Relaxed structures: CoPt2Ni4

In CoPt2Ni4, a fraction x of the Co atoms was replaced by Mn. Every composition used one cell of 14 atoms with 2 of these sites, and the atoms and the lattice relaxed.

CoPt2Ni4 (P-1), spin-polarized, relaxed in PBEsol:
{"group": "P-1", "cell": {"a": 2.615, "b": 4.428, "c": 7.572, "alpha": 85.62, "beta": 89.98, "gamma": 72.85}, "sites": [["Co", "1d", 0.5, 0, 0], ["Ni", "2i", 0.0668, 0.8666, 0.2957], ["Ni", "2i", 0.3579, 0.2842, 0.4391], ["Pt", "2i", 0.2143, 0.5715, 0.8444]]}

CoPt2Ni4 (P-1), spin-polarized, relaxed in r2SCAN:
{"group": "P-1", "cell": {"a": 2.628, "b": 4.436, "c": 7.692, "alpha": 85.24, "beta": 89.99, "gamma": 72.77}, "sites": [["Co", "1d", 0.5, 0, 0], ["Ni", "2i", 0.0681, 0.8638, 0.2996], ["Ni", "2i", 0.3577, 0.2851, 0.4367], ["Pt", "2i", 0.2145, 0.5711, 0.8436]]}

MnCoPt4Ni8 (P-1), spin-polarized, relaxed in r2SCAN:
{"group": "P-1", "cell": {"a": 4.463, "b": 5.302, "c": 8.172, "alpha": 71.2, "beta": 80.04, "gamma": 72.23}, "sites": [["Co", "1a", 0, 0, 0], ["Mn", "1c", 0, 0.5, 0], ["Ni", "2i", 0.1336, 0.8698, 0.6989], ["Ni", "2i", 0.1357, 0.3704, 0.6925], ["Ni", "2i", 0.2851, 0.2088, 0.4347], ["Ni", "2i", 0.2899, 0.7146, 0.4377], ["Pt", "2i", 0.4242, 0.5646, 0.1622], ["Pt", "2i", 0.438, 0.0608, 0.1566]]}

MnPt2Ni4 (P-1), spin-polarized, relaxed in PBEsol:
{"group": "P-1", "cell": {"a": 2.664, "b": 4.463, "c": 7.551, "alpha": 86.44, "beta": 89.99, "gamma": 72.65}, "sites": [["Mn", "1d", 0.5, 0, 0], ["Ni", "2i", 0.0641, 0.8717, 0.3012], ["Ni", "2i", 0.3565, 0.2871, 0.4387], ["Pt", "2i", 0.2161, 0.5677, 0.8407]]}

MnPt2Ni4 (P-1), spin-polarized, relaxed in r2SCAN:
{"group": "P-1", "cell": {"a": 2.692, "b": 4.47, "c": 7.719, "alpha": 86.12, "beta": 89.96, "gamma": 72.5}, "sites": [["Mn", "1d", 0.5, 0, 0], ["Ni", "2i", 0.0672, 0.8655, 0.3073], ["Ni", "2i", 0.3552, 0.2895, 0.4356], ["Pt", "2i", 0.215, 0.5697, 0.8379]]}
